Trigonal TaNbP2 from first principles

TaNbP2 was built from TaNbN2 (P3m1; itself made from NbN by substitution) by replacing N by P.

Method
VASP relaxed the cell in PBEsol, with PBE PAW potentials (P, Nb_sv, Ta_pv), a 520 eV cutoff, Gaussian smearing of 0.1 eV. A copy was also relaxed with the machine-learned potential SevenNet-0.

Computing times, on virtual CPUs of a shared server
Method | k-points | One run
PBEsol (VASP) | 12×12×6 | 94 s on 1 CPU
r2SCAN (VASP) | 12×12×6 | 5.7 min on 1 CPU
SevenNet-0 | n/a | under 1 s on 1 CPU
One run is the wall time to compute the 4-atom cell from scratch, at fixed geometry with those k-points, plus any analysis of its bands, orbitals and charges, which differs between methods.

A machine-learned potential finds that this structure, once disturbed, distorts and gains at least 691 meV per atom. The density of states is a broadened average over interpolated bands, and can be 20% or more from the value at the Fermi level itself. The formation energy's elemental references include orthorhombic P. The Fermi velocity is from interpolated bands, which at times puts it 10 to 20% too low.

Structure
The crystal is trigonal (P3m1). Its primitive cell in POSCAR format:
TaNbP2
1.0
3.3477 0 0
-1.6738 2.8992 0
0 0 7.7298
P Nb Ta
2 1 1
Direct
0.3333 0.6667 0.3481
0.6667 0.3333 0.8474
0.3333 0.6667 0.0372
0.6667 0.3333 0.5373

Properties
Method | Formation energy (eV/atom) | Volume per atom (Å³) | Density of states at E_F (states/eV per atom) | Mean Fermi velocity (10⁵ m/s)
PBEsol | −0.144 | 18.76 | 0.43 | 2.1
SevenNet-0 | −0.302 | 18.44 | n/a | n/a

It has no band gap in PBEsol, and the states at the Fermi level are mainly Nb d and Ta d.

Stability
At 0 K, SevenNet-0 finds it unstable, with imaginary vibration at the zone centre (down to 39i cm⁻¹).